Crystal record: Au2HgGeS4 (Pmn21)

This crystal was derived from Cu2HgGeS4 (Pmn21) by replacing Cu by Au.

Method
We optimised the atoms and lattice with plane-wave HSE06 in VASP, keeping the symmetry. For comparison we relaxed it with r2SCAN (VASP) and the machine-learned potential MACE-MPA-0+D3(BJ).

Computing times, on virtual CPUs of a shared AMD EPYC server
Method | k-points | One run
HSE06 (VASP) | 2×2×2 | 7.3 min on 16 CPUs
r2SCAN (VASP) | 3×4×4 | 3.8 min on 12 CPUs
TASK (VASP) | 3×4×4 | 4.8 min on 8 CPUs
CAM-B3LYP (VASP) | 2×2×2 | 5.1 min on 16 CPUs
MACE-MPA-0+D3(BJ) | n/a | under 1 s on 1 CPU
One run is the wall time to compute the 16-atom cell from scratch, at fixed geometry with those k-points, plus any analysis of its bands, orbitals and charges, which differs between methods. Semilocal runs correct the energies, forces and stresses of HSE06 (VASP) for a coarse k-mesh, and a single run's time leaves them out.

Spin-orbit coupling is left out of the properties listed below, though the crystal holds Hg. The formation energy's elemental references include the S8 molecule. The HSE06 k-mesh is coarse, which can put its gap about 0.1 eV off.

Structure
{"space_group": "Pmn21 (No. 31)", "abc_angstrom": [7.822, 7.421, 6.721], "angles": [90, 90, 90], "sites": [["S", "2a", 0, 0.6009, 0.8478], ["S", "2a", 0, 0.3079, 0.3144], ["S", "4b", 0.2284, 0.1661, 0.8827], ["Au", "4b", 0.2027, 0.7382, 0.0624], ["Ge", "2a", 0, 0.3222, 0.9852], ["Hg", "2a", 0, 0.629, 0.437]]}

Properties
Property | Method and value
Band gap (eV) | HSE06 gives 1.70, r2SCAN gives 1.04
Formation energy (eV/atom) | HSE06 gives −0.148, r2SCAN gives −0.159, MACE-MPA-0+D3(BJ) gives −0.153
Volume per atom (Å³) | HSE06 gives 24.38, r2SCAN gives 23.60, MACE-MPA-0+D3(BJ) gives 22.36
Bulk modulus (GPa) | MACE-MPA-0+D3(BJ) gives 40

In HSE06 the gap is indirect; the valence edge is mainly S p and Au d. CAM-B3LYP typically makes a semiconductor's gap 2.5 eV too wide. The hybrid CAM-B3LYP in the program VASP disagrees on the band gap, giving 4.35 eV. PBEsol in the program GPAW disagrees on the band gap, giving 0.49 eV.

Stability
At 0 K, MACE-MPA-0+D3(BJ) finds a vibration that is very soft or unstable.